Hexagonal Hf3Zr3RhSb2 from first principles

The starting structure is a calculated one from the Open Quantum Materials Database.

Structure relaxed by r2SCAN in the program VASP. Also run on that structure: the hybrid HSE06 (VASP). Relaxed separately: PBEsol (VASP) and the machine-learned potential PET-MAD-S 1.6.

Computing times, on virtual CPUs of a shared Intel Xeon server
Method | k-points | One run
r2SCAN (VASP) | 5×5×9 | not given
r2SCAN (GPAW) | 5×5×9 | 20 min on 8 CPUs
PBEsol (VASP) | 5×5×9 | not given
TPSS (VASP) | 5×5×9 | not given
MS0 (VASP) | 5×5×9 | not given
HSE06 (VASP) | 6×6×8 | not given
PET-MAD-S 1.6 | n/a | under 1 s on 1 CPU
PBEsol+DMFT (w2dynamics) | 10×6×6 | not given
One run is the wall time to compute the 9-atom cell from scratch, at fixed geometry with those k-points, plus any analysis of its bands, orbitals and charges, which differs between methods. HSE06 (VASP) takes its exact exchange from every second k-point along each axis. DMFT's k-points and times are for primitive cells, which can have fewer atoms, and one run covers its bands and all the iterations of its loop.

HSE06 tends to make a metal's bands too wide and its moments too large, so a GGA is often nearer to measurement. The density of states is a broadened average over interpolated bands, and can be 20% or more from the value at the Fermi level itself.

The crystal is hexagonal (P-62m). Its primitive cell in POSCAR format:
Hf3Zr3RhSb2
1.0
7.8196 0 0
-3.9098 6.772 0
0 0 3.6305
Zr Rh Sb Hf
3 1 2 3
Direct
0 0.4051 0.5
0.4051 0 0.5
0.5949 0.5949 0.5
0 0 0.5
0.6667 0.3333 0
0.3333 0.6667 0
0 0.7545 0
0.7545 0 0
0.2455 0.2455 0

Property | Method and value
Formation energy (eV/atom) | r2SCAN gives −0.729, PBEsol gives −0.693, PET-MAD-S 1.6 gives −0.720
Volume per atom (Å³) | r2SCAN gives 21.36, PBEsol gives 20.81, PET-MAD-S 1.6 gives 21.44
Bulk modulus (GPa) | PET-MAD-S 1.6 gives 114
Density of states at E_F (states/eV per atom) | r2SCAN gives 0.64, HSE06 gives 0.42, PBEsol gives 0.71

It has no band gap in r2SCAN, and the states at the Fermi level are mainly Zr d and Hf d. It has none in HSE06 either. Dynamical mean-field theory (PBEsol+DMFT in w2dynamics; U = 4.5 eV and J = 0.67 eV on Rh d; a static U of 2 eV on Sb p) describes the paramagnet at 600 K. Such results depend on U and J, and some true Mott insulators stay metals. The paramagnet is a Fermi liquid. It has a mass enhancement of 1.0 and no large unscreened d moment.

At 0 K, PET-MAD-S 1.6 finds no imaginary vibration in a supercell of 18 atoms.